Relaxed structures: HfZr2PtAu2Al3

In HfZr2PtAu2Al3, one Au atom in 8 was replaced by Ni, Cu or In. All runs used one cell of 36 atoms, in which the atoms and the lattice relaxed.

HfZr2PtAu2Al3 (Amm2), relaxed in r2SCAN+rVV10:
{"group": "Amm2", "cell": {"a": 4.097, "b": 11.644, "c": 6.775}, "sites": [["Al", "2b", 0.5, 0, 0.3492], ["Al", "4e", 0.5, 0.1225, 0.7122], ["Au", "4e", 0.5, 0.1646, 0.0901], ["Hf", "2a", 0, 0, 0.0027], ["Pt", "2a", 0, 0, 0.5963], ["Zr", "4d", 0, 0.2067, 0.3848]]}

HfZr2PtAu2Al3 (Amm2), relaxed in HSE06:
{"group": "Amm2", "cell": {"a": 4.108, "b": 11.67, "c": 6.783}, "sites": [["Al", "2b", 0.5, 0, 0.3488], ["Al", "4e", 0.5, 0.1227, 0.7125], ["Au", "4e", 0.5, 0.1651, 0.0904], ["Hf", "2a", 0, 0, 0.003], ["Pt", "2a", 0, 0, 0.5951], ["Zr", "4d", 0, 0.2067, 0.3849]]}

Ni substituting for Au in HfZr2PtAu2Al3 (Amm2), 1 in 8, relaxed in r2SCAN:
36
Lattice="-4.087 0.0001 6.774 -4.087 -0.0001 -6.774 0 -11.6362 -0.0002" pbc="T T T"
Hf -4.09 -0.012 -6.755
Pt -4.087 -5.807 -6.122
Zr -4.092 -9.224 -4.161
Zr -4.013 -2.466 -4.138
Hf -4.003 -5.745 -3.346
Au -6.13 -7.711 -2.771
Au -2.043 -7.742 -2.762
Au -6.13 -3.905 -2.778
Ni -2.043 -3.905 -2.785
Pt -4.086 -0.012 -2.735
Al -6.13 -10.211 -1.952
Al -2.043 -1.501 -1.995
Al -6.13 -1.437 -1.953
Al -2.043 -10.228 -1.947
Al -2.043 -5.741 -1.062
Al -6.13 -5.807 -1.019
Zr -4.087 -8.205 -0.774
Zr -4.019 -3.43 -0.845
Hf -4.084 -0.012 0.019
Au -6.13 -9.722 0.613
Au -2.043 -9.717 0.612
Au -6.13 -1.934 0.583
Au -2.043 -1.919 0.619
Pt -4.087 -5.807 0.652
Al -6.13 -7.234 1.44
Al -2.043 -4.387 1.44
Al -2.043 -7.219 1.451
Al -6.13 -4.392 1.505
Al -6.13 -0.01 2.366
Al -2.043 -0.019 2.369
Zr -4.082 -9.224 2.613
Zr -4.161 -2.466 2.636
Hf -4.171 -5.745 3.428
Pt -4.088 -0.012 4.039
Zr -4.155 -3.43 5.929
Zr -4.087 -8.205 6

Ni substituting for Au in HfZr2PtAu2Al3 (Amm2), 1 in 8, relaxed in PBEsol:
36
Lattice="-4.0561 -0.0002 6.747 -4.0561 0.0002 -6.747 0 -11.5887 0.0003" pbc="T T T"
Hf -4.059 -0.012 -6.73
Pt -4.056 -5.782 -6.099
Zr -4.06 -9.189 -4.142
Zr -3.985 -2.452 -4.118
Hf -3.974 -5.721 -3.335
Au -6.084 -7.677 -2.761
Au -2.028 -7.71 -2.75
Au -6.084 -3.889 -2.767
Ni -2.028 -3.89 -2.773
Pt -4.055 -0.012 -2.727
Al -2.028 -1.505 -1.982
Al -6.084 -10.159 -1.943
Al -2.028 -10.178 -1.935
Al -6.084 -1.439 -1.944
Al -2.028 -5.719 -1.062
Al -6.084 -5.782 -1.019
Zr -4.057 -8.171 -0.769
Zr -3.991 -3.418 -0.839
Hf -4.053 -0.012 0.017
Au -6.084 -9.683 0.61
Au -2.028 -9.677 0.611
Pt -4.056 -5.782 0.648
Au -6.084 -1.928 0.581
Au -2.028 -1.911 0.618
Al -6.084 -7.215 1.437
Al -2.028 -7.199 1.446
Al -2.028 -4.361 1.439
Al -6.084 -4.365 1.501
Al -6.084 -0.01 2.348
Al -2.028 -0.017 2.354
Zr -4.052 -9.189 2.605
Zr -4.127 -2.452 2.629
Hf -4.138 -5.721 3.412
Pt -4.057 -0.013 4.02
Zr -4.121 -3.419 5.908
Zr -4.056 -8.171 5.978

Ni substituting for Au in HfZr2PtAu2Al3 (Amm2), 1 in 8, relaxed in r2SCAN+rVV10:
36
Lattice="-4.0772 0 6.754 -4.0772 0 -6.754 0 -11.6044 0" pbc="T T T"
Hf -4.08 -0.012 -6.732
Pt -4.077 -5.791 -6.104
Zr -4.082 -9.197 -4.15
Zr -4.005 -2.46 -4.127
Hf -3.995 -5.732 -3.334
Au -6.116 -7.689 -2.763
Au -2.039 -7.721 -2.754
Au -6.116 -3.894 -2.77
Ni -2.039 -3.894 -2.776
Pt -4.077 -0.011 -2.727
Al -2.039 -1.497 -1.988
Al -6.116 -10.183 -1.946
Al -2.039 -10.201 -1.94
Al -6.116 -1.432 -1.948
Al -2.039 -5.726 -1.059
Al -6.116 -5.79 -1.017
Zr -4.078 -8.186 -0.774
Zr -4.011 -3.418 -0.843
Hf -4.074 -0.012 0.022
Au -6.116 -9.695 0.612
Au -2.039 -9.69 0.611
Pt -4.078 -5.791 0.65
Au -6.116 -1.929 0.581
Au -2.039 -1.914 0.618
Al -6.116 -7.215 1.435
Al -2.039 -7.199 1.446
Al -2.039 -4.376 1.437
Al -6.116 -4.381 1.502
Al -6.116 -0.01 2.358
Al -2.039 -0.018 2.361
Zr -4.072 -9.197 2.604
Zr -4.15 -2.46 2.627
Hf -4.159 -5.732 3.42
Pt -4.078 -0.011 4.027
Zr -4.143 -3.418 5.911
Zr -4.077 -8.186 5.98

Ni substituting for Au in HfZr2PtAu2Al3 (Amm2), 1 in 8, relaxed in HSE06:
36
Lattice="-4.0877 -0.0001 6.7651 -4.0877 0.0001 -6.7651 0 -11.6257 0.0001" pbc="T T T"
Hf -4.092 -0.011 -6.741
Pt -4.087 -5.802 -6.12
Zr -4.092 -9.212 -4.155
Zr -4.018 -2.466 -4.136
Hf -4.009 -5.745 -3.338
Au -6.131 -7.709 -2.764
Au -2.044 -7.737 -2.757
Au -6.131 -3.896 -2.774
Ni -2.044 -3.897 -2.782
Pt -4.087 -0.011 -2.739
Al -2.044 -1.506 -1.993
Al -6.131 -10.2 -1.947
Al -2.044 -10.218 -1.942
Al -6.131 -1.435 -1.95
Al -2.044 -5.733 -1.064
Al -6.131 -5.799 -1.018
Zr -4.087 -8.2 -0.773
Zr -4.026 -3.422 -0.841
Hf -4.084 -0.011 0.024
Au -6.131 -9.708 0.615
Au -2.044 -9.703 0.615
Pt -4.088 -5.802 0.645
Au -6.131 -1.936 0.586
Au -2.044 -1.925 0.617
Al -6.131 -7.232 1.438
Al -2.044 -7.215 1.45
Al -2.044 -4.384 1.44
Al -6.131 -4.385 1.505
Al -6.131 -0.008 2.36
Al -2.044 -0.021 2.362
Zr -4.083 -9.213 2.61
Zr -4.158 -2.466 2.629
Hf -4.166 -5.745 3.427
Pt -4.088 -0.012 4.026
Zr -4.149 -3.422 5.924
Zr -4.089 -8.2 5.992

Cu substituting for Au in HfZr2PtAu2Al3 (Amm2), 1 in 8, relaxed in r2SCAN:
36
Lattice="-4.1025 0.0006 6.7685 -4.1025 -0.0006 -6.7685 0 -11.6329 -0.001" pbc="T T T"
Hf -4.104 -0.008 -6.752
Pt -4.103 -5.811 -6.115
Zr -4.106 -9.226 -4.159
Zr -4.065 -2.442 -4.149
Hf -4.067 -5.78 -3.352
Au -6.154 -7.718 -2.769
Au -2.051 -7.718 -2.763
Au -6.154 -3.902 -2.779
Cu -2.051 -3.901 -2.778
Pt -4.103 -0.007 -2.734
Al -6.154 -10.208 -1.95
Al -2.051 -1.484 -1.99
Al -2.051 -10.213 -1.95
Al -6.154 -1.43 -1.946
Al -2.051 -5.749 -1.052
Al -6.154 -5.807 -1.014
Zr -4.103 -8.208 -0.773
Zr -4.067 -3.422 -0.818
Hf -4.101 -0.007 0.016
Au -6.154 -9.718 0.614
Au -2.051 -9.716 0.611
Au -6.154 -1.934 0.601
Au -2.051 -1.92 0.599
Pt -4.102 -5.81 0.653
Al -6.154 -7.231 1.444
Al -2.051 -7.226 1.443
Al -2.051 -4.386 1.427
Al -6.154 -4.394 1.495
Al -6.154 -0.015 2.366
Al -2.051 -0.019 2.361
Zr -4.099 -9.225 2.609
Zr -4.14 -2.442 2.619
Hf -4.138 -5.78 3.416
Pt -4.102 -0.007 4.034
Zr -4.102 -8.208 5.995
Zr -4.138 -3.422 5.951

Cu substituting for Au in HfZr2PtAu2Al3 (Amm2), 1 in 8, relaxed in PBEsol:
36
Lattice="-4.0727 0.0006 6.7411 -4.0727 -0.0006 -6.7411 0 -11.581 -0.001" pbc="T T T"
Hf -4.074 -0.008 -6.726
Pt -4.073 -5.784 -6.092
Zr -4.076 -9.186 -4.14
Zr -4.036 -2.43 -4.129
Hf -4.037 -5.753 -3.339
Au -6.109 -7.682 -2.759
Au -2.036 -7.685 -2.752
Au -6.109 -3.886 -2.768
Cu -2.036 -3.884 -2.767
Pt -4.073 -0.008 -2.725
Al -2.036 -1.489 -1.981
Al -6.109 -10.153 -1.941
Al -2.036 -10.16 -1.939
Al -6.109 -1.432 -1.937
Al -2.036 -5.722 -1.054
Al -6.109 -5.78 -1.014
Zr -4.073 -8.171 -0.769
Zr -4.039 -3.408 -0.812
Hf -4.072 -0.008 0.015
Au -6.109 -9.675 0.611
Au -2.036 -9.673 0.609
Pt -4.073 -5.783 0.649
Au -6.109 -1.926 0.597
Au -2.036 -1.911 0.596
Al -6.109 -7.208 1.44
Al -2.036 -7.202 1.439
Al -2.036 -4.358 1.425
Al -6.109 -4.366 1.494
Al -6.109 -0.015 2.349
Al -2.036 -0.019 2.347
Zr -4.07 -9.185 2.601
Zr -4.11 -2.429 2.612
Hf -4.108 -5.753 3.402
Pt -4.073 -0.008 4.016
Zr -4.107 -3.408 5.929
Zr -4.073 -8.17 5.972

Cu substituting for Au in HfZr2PtAu2Al3 (Amm2), 1 in 8, relaxed in r2SCAN+rVV10:
36
Lattice="-4.0925 0.0005 6.7486 -4.0925 -0.0005 -6.7486 0 -11.6009 -0.0009" pbc="T T T"
Hf -4.094 -0.008 -6.729
Pt -4.093 -5.795 -6.098
Zr -4.096 -9.198 -4.149
Zr -4.055 -2.438 -4.139
Hf -4.057 -5.765 -3.339
Au -6.139 -7.696 -2.761
Au -2.046 -7.697 -2.755
Au -6.139 -3.891 -2.771
Cu -2.046 -3.89 -2.77
Pt -4.093 -0.007 -2.726
Al -2.046 -1.48 -1.984
Al -6.139 -10.179 -1.944
Al -2.046 -10.185 -1.944
Al -6.139 -1.426 -1.94
Al -6.139 -5.791 -1.011
Al -2.046 -5.733 -1.049
Zr -4.093 -8.189 -0.773
Zr -4.058 -3.41 -0.816
Hf -4.091 -0.007 0.02
Au -6.139 -9.691 0.612
Au -2.046 -9.689 0.61
Au -6.139 -1.929 0.599
Au -2.046 -1.915 0.597
Pt -4.093 -5.794 0.651
Al -6.139 -7.211 1.44
Al -2.046 -7.206 1.439
Al -2.046 -4.375 1.423
Al -6.139 -4.382 1.491
Al -6.139 -0.015 2.358
Al -2.046 -0.019 2.354
Zr -4.089 -9.197 2.6
Zr -4.13 -2.437 2.61
Hf -4.128 -5.764 3.41
Pt -4.092 -0.006 4.022
Zr -4.127 -3.41 5.933
Zr -4.092 -8.188 5.976

Cu substituting for Au in HfZr2PtAu2Al3 (Amm2), 1 in 8, relaxed in HSE06:
36
Lattice="-4.1045 0.0003 6.7592 -4.1045 -0.0003 -6.7592 0 -11.6269 -0.0005" pbc="T T T"
Hf -4.106 -0.006 -6.739
Pt -4.104 -5.809 -6.113
Zr -4.108 -9.219 -4.155
Zr -4.074 -2.439 -4.149
Hf -4.077 -5.785 -3.344
Au -6.157 -7.72 -2.762
Au -2.052 -7.716 -2.758
Au -6.157 -3.894 -2.773
Cu -2.052 -3.894 -2.772
Pt -4.106 -0.006 -2.739
Al -2.052 -1.48 -1.984
Al -6.157 -10.2 -1.945
Al -2.052 -10.204 -1.945
Al -6.157 -1.429 -1.941
Al -6.157 -5.803 -1.013
Al -2.052 -5.75 -1.048
Zr -4.104 -8.208 -0.772
Zr -4.076 -3.415 -0.81
Hf -4.103 -0.005 0.02
Au -6.157 -9.708 0.616
Au -2.052 -9.706 0.614
Pt -4.105 -5.809 0.646
Au -6.157 -1.938 0.606
Au -2.052 -1.927 0.597
Al -6.157 -7.231 1.443
Al -2.052 -7.227 1.442
Al -2.052 -4.384 1.427
Al -6.157 -4.389 1.488
Al -6.157 -0.013 2.359
Al -2.052 -0.02 2.353
Zr -4.101 -9.218 2.604
Zr -4.135 -2.439 2.61
Hf -4.132 -5.785 3.415
Pt -4.103 -0.005 4.02
Zr -4.133 -3.415 5.949
Zr -4.105 -8.208 5.987

In substituting for Au in HfZr2PtAu2Al3 (Amm2), 1 in 8, relaxed in r2SCAN:
36
Lattice="-4.1228 0.0045 6.8097 -4.1228 -0.0045 -6.8097 0 -11.6974 -0.0078" pbc="T T T"
Pt -4.124 -5.865 -6.16
Zr -4.118 -9.297 -4.196
Zr -4.171 -2.382 -4.204
Hf -4.179 -5.909 -3.412
Pt -4.124 -11.687 -2.75
Au -6.184 -7.796 -2.796
Au -2.061 -7.744 -2.802
Au -6.184 -3.921 -2.802
In -2.061 -3.917 -2.792
Al -6.184 -10.266 -1.96
Al -2.061 -10.227 -1.97
Al -6.184 -1.426 -1.956
Al -2.061 -1.346 -1.927
Al -6.184 -5.858 -1.043
Al -2.061 -5.912 -0.98
Zr -4.13 -8.278 -0.783
Zr -4.157 -3.418 -0.753
Hf -8.234 -11.681 0.007
Hf -4.134 -11.681 0.007
Au -6.184 -9.773 0.614
Au -2.061 -9.779 0.606
Pt -4.122 -5.861 0.65
Au -6.184 -1.926 0.636
Au -2.061 -1.922 0.587
Al -6.184 -7.283 1.446
Al -2.061 -7.307 1.446
Al -6.184 -4.429 1.363
Al -2.061 -4.417 1.427
Al -6.184 -0.008 2.384
Al -2.061 0.002 2.369
Zr -4.127 -9.292 2.614
Zr -4.075 -2.378 2.606
Hf -4.066 -5.904 3.398
Pt -4.122 -11.682 4.06
Zr -4.116 -8.273 6.027
Zr -4.088 -3.413 6.056

In substituting for Au in HfZr2PtAu2Al3 (Amm2), 1 in 8, relaxed in PBEsol:
36
Lattice="-4.0914 0.0049 6.7833 -4.0914 -0.0049 -6.7833 0 -11.6419 -0.0084" pbc="T T T"
Pt -4.093 -5.838 -6.138
Zr -4.088 -9.251 -4.178
Zr -4.135 -2.372 -4.184
Hf -4.144 -5.879 -3.399
Au -6.137 -7.759 -2.787
Au -2.046 -7.709 -2.794
Au -6.137 -3.904 -2.791
In -2.046 -3.898 -2.781
Pt -4.092 -11.631 -2.742
Al -6.137 -10.21 -1.951
Al -2.046 -10.172 -1.962
Al -6.137 -1.43 -1.946
Al -2.046 -1.35 -1.918
Al -2.046 -5.885 -0.984
Al -6.137 -5.831 -1.044
Zr -4.098 -8.237 -0.778
Zr -4.123 -3.405 -0.749
Hf -8.172 -11.627 0.007
Hf -4.102 -11.627 0.007
Au -6.137 -9.726 0.609
Au -2.046 -9.733 0.601
Pt -4.09 -5.833 0.646
Au -6.137 -1.913 0.63
Au -2.046 -1.911 0.586
Al -6.137 -7.256 1.44
Al -2.046 -7.279 1.442
Al -6.137 -4.397 1.362
Al -2.046 -4.385 1.425
Al -6.137 -0.006 2.37
Al -2.046 0.001 2.357
Zr -4.095 -9.246 2.605
Zr -4.048 -2.367 2.6
Hf -4.039 -5.875 3.384
Pt -4.091 -11.626 4.041
Zr -4.085 -8.232 6.005
Zr -4.06 -3.4 6.034

In substituting for Au in HfZr2PtAu2Al3 (Amm2), 1 in 8, relaxed in r2SCAN+rVV10:
36
Lattice="-4.1127 0.0045 6.7897 -4.1127 -0.0045 -6.7897 0 -11.6632 -0.0078" pbc="T T T"
Hf -4.102 -11.651 -6.779
Pt -4.114 -5.848 -6.142
Zr -4.108 -9.267 -4.185
Zr -4.16 -2.379 -4.194
Hf -4.168 -5.891 -3.398
Au -6.169 -7.774 -2.788
Au -2.056 -7.721 -2.794
Au -6.169 -3.91 -2.793
In -2.056 -3.906 -2.785
Pt -4.114 -11.653 -2.742
Al -6.169 -10.236 -1.954
Al -2.056 -10.197 -1.964
Al -6.169 -1.422 -1.95
Al -2.056 -1.344 -1.922
Al -2.056 -5.894 -0.978
Al -6.169 -5.841 -1.039
Zr -4.119 -8.256 -0.782
Zr -4.147 -3.405 -0.754
Hf -4.124 -11.647 0.01
Au -2.056 -9.75 0.604
Au -6.169 -9.744 0.612
Pt -4.112 -5.843 0.648
Au -6.169 -1.92 0.634
Au -2.056 -1.916 0.585
Al -6.169 -7.261 1.441
Al -2.056 -7.285 1.442
Al -6.169 -4.416 1.36
Al -2.056 -4.404 1.422
Al -6.169 -0.007 2.378
Al -2.056 0.002 2.363
Zr -4.117 -9.262 2.605
Zr -4.066 -2.374 2.596
Hf -4.057 -5.886 3.392
Pt -4.112 -11.649 4.048
Zr -4.106 -8.251 6.008
Zr -4.079 -3.401 6.036

In substituting for Au in HfZr2PtAu2Al3 (Amm2), 1 in 8, relaxed in HSE06:
36
Lattice="-4.1232 0.0042 6.798 -4.1232 -0.0042 -6.798 0 -11.6886 -0.0072" pbc="T T T"
Hf -4.112 -11.674 -6.786
Pt -4.124 -5.857 -6.155
Zr -4.119 -9.288 -4.189
Zr -4.172 -2.386 -4.202
Hf -4.178 -5.905 -3.398
Pt -4.124 -11.682 -2.754
Au -6.185 -7.794 -2.789
Au -2.062 -7.743 -2.794
Au -6.185 -3.912 -2.793
In -2.062 -3.908 -2.784
Al -6.185 -10.255 -1.955
Al -2.062 -10.215 -1.964
Al -6.185 -1.428 -1.95
Al -2.062 -1.344 -1.922
Al -6.185 -5.854 -1.045
Al -2.062 -5.91 -0.979
Zr -4.13 -8.274 -0.781
Zr -4.159 -3.407 -0.752
Hf -4.134 -11.67 0.012
Au -6.185 -9.761 0.615
Au -2.062 -9.766 0.607
Pt -4.122 -5.852 0.643
Au -6.185 -1.932 0.64
Au -2.062 -1.927 0.588
Al -6.185 -7.281 1.444
Al -2.062 -7.305 1.447
Al -6.185 -4.427 1.361
Al -2.062 -4.412 1.428
Al -2.062 -11.686 2.354
Al -6.185 -0.007 2.376
Zr -4.127 -9.284 2.609
Zr -4.074 -2.382 2.596
Hf -4.068 -5.901 3.4
Pt -4.122 -11.678 4.044
Zr -4.116 -8.27 6.017
Zr -4.087 -3.403 6.046
